Relaxed structures: YNi

In YNi, every Y atom was replaced by Ge or Zr. Each began in the structure of YNi, and the atoms and the lattice relaxed within its symmetry.

ZrNi (Pnma), relaxed in PBEsol (VASP):
{"group": "Pnma", "cell": {"a": 6.259, "b": 4.1, "c": 5.039}, "sites": [["Ni", "4c", 0.0404, 0.75, 0.3602], ["Zr", "4c", 0.1811, 0.75, 0.8633]]}

ZrNi (Pnma), held on the lattice of YNi, relaxed in PBEsol (VASP):
{"group": "Pnma", "cell": {"a": 7.042, "b": 4.067, "c": 5.4}, "sites": [["Ni", "4c", 0.0397, 0.75, 0.3695], ["Zr", "4c", 0.1876, 0.75, 0.8491]]}
